Relaxed structures: NbPbS2

In NbPbS2, one S atom in 16 was replaced by Te or I. All runs used one cell of 32 atoms, in which the atoms and the lattice relaxed.

NbPbS2 (P63/mmc), relaxed in r2SCAN:
{"group": "P6_3/mmc", "cell": {"a": 3.379, "c": 17.835}, "sites": [["Nb", "2d", "1/3", "2/3", 0.75], ["Pb", "2a", 0, 0, 0], ["S", "4e", 0, 0, 0.1638]]}

Te substituting for S in NbPbS2 (P63/mmc), 1 in 16, relaxed in r2SCAN:
{"group": "P3m1", "cell": {"a": 6.788, "c": 18.036}, "sites": [["Nb", "1b", "1/3", "2/3", 0.754], ["Nb", "1c", "2/3", "1/3", 0.2497], ["Nb", "3d", 0.1677, 0.3355, 0.2482], ["Nb", "3d", 0.3439, 0.172, 0.755], ["Pb", "1a", 0, 0, 0.4828], ["Pb", "1a", 0, 0, 0.9982], ["Pb", "3d", 0.0003, 0.5002, 0.0018], ["Pb", "3d", 0.0007, 0.5004, 0.4986], ["S", "1a", 0, 0, 0.1629], ["S", "1a", 0, 0, 0.3297], ["S", "1a", 0, 0, 0.836], ["S", "3d", 0.0005, 0.5003, 0.3349], ["S", "3d", 0.0028, 0.5014, 0.8405], ["S", "3d", 0.5001, 0.0002, 0.6686], ["S", "3d", 0.5007, 0.0015, 0.164], ["Te", "1a", 0, 0, 0.652]]}

Te substituting for S in NbPbS2 (P63/mmc), 1 in 16, relaxed in LDA:
{"group": "P3m1", "cell": {"a": 6.645, "c": 17.751}, "sites": [["Nb", "1b", "1/3", "2/3", 0.7537], ["Nb", "1c", "2/3", "1/3", 0.2497], ["Nb", "3d", 0.1679, 0.3359, 0.248], ["Nb", "3d", 0.3423, 0.1712, 0.755], ["Pb", "1a", 0, 0, 0.4822], ["Pb", "1a", 0, 0, 0.9988], ["Pb", "3d", 0.0002, 0.5001, 0.0015], ["Pb", "3d", 0.0005, 0.5003, 0.4999], ["S", "1a", 0, 0, 0.162], ["S", "1a", 0, 0, 0.3303], ["S", "1a", 0, 0, 0.8374], ["S", "3d", 0.0007, 0.5004, 0.336], ["S", "3d", 0.0027, 0.5013, 0.8413], ["S", "3d", 0.5002, 0.0005, 0.6672], ["S", "3d", 0.5009, 0.0019, 0.1628], ["Te", "1a", 0, 0, 0.6504]]}

I substituting for S in NbPbS2 (P63/mmc), 1 in 16, relaxed in r2SCAN:
{"group": "P3m1", "cell": {"a": 6.773, "c": 18.163}, "sites": [["I", "1a", 0, 0, 0.6512], ["Nb", "1b", "1/3", "2/3", 0.756], ["Nb", "1c", "2/3", "1/3", 0.2493], ["Nb", "3d", 0.1685, 0.337, 0.2478], ["Nb", "3d", 0.345, 0.1725, 0.757], ["Pb", "1a", 0, 0, 0.0004], ["Pb", "1a", 0, 0, 0.4745], ["Pb", "3d", 0.0004, 0.5002, 0.4943], ["Pb", "3d", 0.5, 0, 0.0035], ["S", "1a", 0, 0, 0.163], ["S", "1a", 0, 0, 0.3286], ["S", "1a", 0, 0, 0.8372], ["S", "3d", 0.0002, 0.5001, 0.6706], ["S", "3d", 0.0005, 0.5002, 0.3342], ["S", "3d", 0.0009, 0.5005, 0.8421], ["S", "3d", 0.5008, 0.0016, 0.1637]]}

I substituting for S in NbPbS2 (P63/mmc), 1 in 16, relaxed in LDA:
{"group": "P3m1", "cell": {"a": 6.63, "c": 17.841}, "sites": [["I", "1a", 0, 0, 0.6502], ["Nb", "1b", "1/3", "2/3", 0.7546], ["Nb", "1c", "2/3", "1/3", 0.2498], ["Nb", "3d", 0.1686, 0.3373, 0.2481], ["Nb", "3d", 0.3434, 0.1717, 0.756], ["Pb", "1a", 0, 0, 0.0005], ["Pb", "1a", 0, 0, 0.4756], ["Pb", "3d", 0, 0.5, 0.003], ["Pb", "3d", 0.0002, 0.5001, 0.4972], ["S", "1a", 0, 0, 0.1623], ["S", "1a", 0, 0, 0.3297], ["S", "1a", 0, 0, 0.8382], ["S", "3d", 0.0001, 0.5, 0.6681], ["S", "3d", 0.0007, 0.5004, 0.3357], ["S", "3d", 0.0012, 0.5006, 0.8422], ["S", "3d", 0.501, 0.002, 0.1627]]}
